Relaxed structures: La3Ni4Ga2

Biaxial strain was applied to La3Ni4Ga2 in the (100) plane. Positive strain is tensile. The atoms and the rest of the lattice relaxed, so that the only stress is the imposed one.

La3Ni4Ga2 (C2/m), relaxed in r2SCAN (VASP):
{"group": "C2/m", "cell": {"a": 10.252, "b": 4.218, "c": 8.212, "beta": 98.54}, "sites": [["Ga", "4i", 0.176, 0.5, 0.7895], ["La", "2a", 0, 0, 0], ["La", "4i", 0.1239, 0.5, 0.3801], ["Ni", "4i", 0.0844, 0, 0.6397], ["Ni", "4i", 0.2439, 0.5, 0.0875]]}

La3Ni4Ga2 (C2/m), -1.6% biaxial strain in the (100) plane, relaxed in r2SCAN (VASP):
{"group": "C2/m", "cell": {"a": 10.503, "b": 4.15, "c": 8.079, "beta": 97.51}, "sites": [["Ga", "4i", 0.1717, 0.5, 0.7896], ["La", "2a", 0, 0, 0], ["La", "4i", 0.1236, 0.5, 0.3788], ["Ni", "4i", 0.0828, 0, 0.6391], ["Ni", "4i", 0.2454, 0.5, 0.088]]}

La3Ni4Ga2 (C2/m), -1.6% biaxial strain in the (100) plane, relaxed in PBEsol (VASP):
{"group": "C2/m", "cell": {"a": 10.325, "b": 4.112, "c": 8.02, "beta": 97.58}, "sites": [["Ga", "4i", 0.172, 0.5, 0.787], ["La", "2a", 0, 0, 0], ["La", "4i", 0.1247, 0.5, 0.3784], ["Ni", "4i", 0.0824, 0, 0.6365], ["Ni", "4i", 0.244, 0.5, 0.0878]]}

La3Ni4Ga2 (C2/m), -0.8% biaxial strain in the (100) plane, relaxed in r2SCAN (VASP):
{"group": "C2/m", "cell": {"a": 10.372, "b": 4.184, "c": 8.144, "beta": 98.05}, "sites": [["Ga", "4i", 0.1739, 0.5, 0.7895], ["La", "2a", 0, 0, 0], ["La", "4i", 0.1237, 0.5, 0.3794], ["Ni", "4i", 0.0836, 0, 0.6392], ["Ni", "4i", 0.2446, 0.5, 0.0877]]}

La3Ni4Ga2 (C2/m), -0.8% biaxial strain in the (100) plane, relaxed in PBEsol (VASP):
{"group": "C2/m", "cell": {"a": 10.203, "b": 4.145, "c": 8.085, "beta": 98.03}, "sites": [["Ga", "4i", 0.1742, 0.5, 0.787], ["La", "2a", 0, 0, 0], ["La", "4i", 0.1248, 0.5, 0.3792], ["Ni", "4i", 0.0832, 0, 0.6369], ["Ni", "4i", 0.2433, 0.5, 0.0874]]}

La3Ni4Ga2 (C2/m), +0.8% biaxial strain in the (100) plane, relaxed in r2SCAN (VASP):
{"group": "C2/m", "cell": {"a": 10.149, "b": 4.252, "c": 8.276, "beta": 98.97}, "sites": [["Ga", "4i", 0.1786, 0.5, 0.7895], ["La", "2a", 0, 0, 0], ["La", "4i", 0.1239, 0.5, 0.3807], ["Ni", "4i", 0.0853, 0, 0.6401], ["Ni", "4i", 0.2433, 0.5, 0.0873]]}

La3Ni4Ga2 (C2/m), +0.8% biaxial strain in the (100) plane, relaxed in PBEsol (VASP):
{"group": "C2/m", "cell": {"a": 9.995, "b": 4.212, "c": 8.215, "beta": 98.8}, "sites": [["Ga", "4i", 0.178, 0.5, 0.7876], ["La", "2a", 0, 0, 0], ["La", "4i", 0.1251, 0.5, 0.3808], ["Ni", "4i", 0.0846, 0, 0.6377], ["Ni", "4i", 0.2424, 0.5, 0.0871]]}

La3Ni4Ga2 (C2/m), +1.6% biaxial strain in the (100) plane, relaxed in r2SCAN (VASP):
{"group": "C2/m", "cell": {"a": 10.055, "b": 4.285, "c": 8.341, "beta": 99.26}, "sites": [["Ga", "4i", 0.1799, 0.5, 0.7899], ["La", "2a", 0, 0, 0], ["La", "4i", 0.1244, 0.5, 0.3812], ["Ni", "4i", 0.0858, 0, 0.6403], ["Ni", "4i", 0.2433, 0.5, 0.0872]]}

La3Ni4Ga2 (C2/m), +1.6% biaxial strain in the (100) plane, relaxed in PBEsol (VASP):
{"group": "C2/m", "cell": {"a": 9.903, "b": 4.245, "c": 8.28, "beta": 99.1}, "sites": [["Ga", "4i", 0.1795, 0.5, 0.788], ["La", "2a", 0, 0, 0], ["La", "4i", 0.1255, 0.5, 0.3816], ["Ni", "4i", 0.085, 0, 0.6381], ["Ni", "4i", 0.2422, 0.5, 0.0871]]}

La3Ni4Ga2 (C2/m), +1.6% biaxial strain in the (100) plane, other dimensions held, relaxed in r2SCAN (VASP):
{"group": "C2/m", "cell": {"a": 10.259, "b": 4.285, "c": 8.341, "beta": 98.65}, "sites": [["Ga", "4i", 0.1776, 0.5, 0.791], ["La", "2a", 0, 0, 0], ["La", "4i", 0.1239, 0.5, 0.3807], ["Ni", "4i", 0.0857, 0, 0.6404], ["Ni", "4i", 0.2453, 0.5, 0.0874]]}

La3Ni4Ga2 (C2/m), +1.6% biaxial strain in the (100) plane, other dimensions held, relaxed in PBEsol (VASP):
{"group": "C2/m", "cell": {"a": 10.097, "b": 4.245, "c": 8.28, "beta": 98.58}, "sites": [["Ga", "4i", 0.1775, 0.5, 0.7888], ["La", "2a", 0, 0, 0], ["La", "4i", 0.125, 0.5, 0.3807], ["Ni", "4i", 0.085, 0, 0.6377], ["Ni", "4i", 0.2443, 0.5, 0.0872]]}
